Crystal record: Sn3CSi2 (Imm2)

Sn3CSi2 was derived from Sn3GeSi2 (Imm2; itself made from Si by substitution) by replacing Ge by C.

The geometry is from r2SCAN (500 eV cutoff) under symmetry constraints. Values from PBEsol, the machine-learned potential PET-OMAD-S and r2SCAN+rVV10 follow a separate relaxation.

Computing times, on virtual CPUs of a shared AMD EPYC server
Method | k-points | One run
r2SCAN | 9×9×9 | 2.2 min on 1 CPU
PBEsol | 9×9×9 | 86 s on 1 CPU
r2SCAN+rVV10 | 9×9×9 | 99 s on 1 CPU
HSE06 | 7×7×7 | 1.7 min on 6 CPUs
HISS | 7×7×7 | 1.9 min on 6 CPUs
PET-OMAD-S | n/a | under 1 s on 1 CPU
One run is the wall time to compute the 6-atom cell from scratch, at fixed geometry with those k-points, plus any analysis of its bands, orbitals and charges, which differs between methods.

An atom moved by 0.9 Å as the cell relaxed, so its bonds may not be those that it was built with. The cell's proportions changed by 72% as it relaxed. A machine-learned potential finds that this structure, once disturbed, distorts and gains at least 50 meV per atom. The formation energy's elemental references include diamond-cubic C. The density of states is a broadened average over interpolated bands, and can be 20% or more from the value at the Fermi level itself.

data_Sn3CSi2
_symmetry_space_group_name_H-M 'Imm2'
_symmetry_Int_Tables_number 44
_cell_length_a 3.155
_cell_length_b 3.889
_cell_length_c 23.815
_cell_angle_alpha 90
_cell_angle_beta 90
_cell_angle_gamma 90
loop_
_atom_site_label
_atom_site_fract_x
_atom_site_fract_y
_atom_site_fract_z
Si1 0 0 0.8152
Si2 0 0 0.1521
C1 0.5 0 0.1128
Sn1 0 0.5 0.2271
Sn2 0.5 0 0.3891
Sn3 0 0 0.5537

Method | Formation energy (eV/atom) | Volume per atom (Å³) | Density of states at E_F (states/eV per atom) | Highest phonon at Γ (cm⁻¹)
r2SCAN | 0.480 | 24.35 | 0.25 | 880
PBEsol | 0.426 | 23.02 | 0.28 | 883
PET-OMAD-S | 0.418 | 23.32 | n/a | 847
r2SCAN+rVV10 | 0.472 | 23.62 | 0.24 | n/a

It has no band gap in r2SCAN. It has none in HSE06 or HISS either.

At 0 K, r2SCAN finds no imaginary vibration at the zone centre, though PBEsol finds it unstable against strain. In r2SCAN it is unstable against its elements.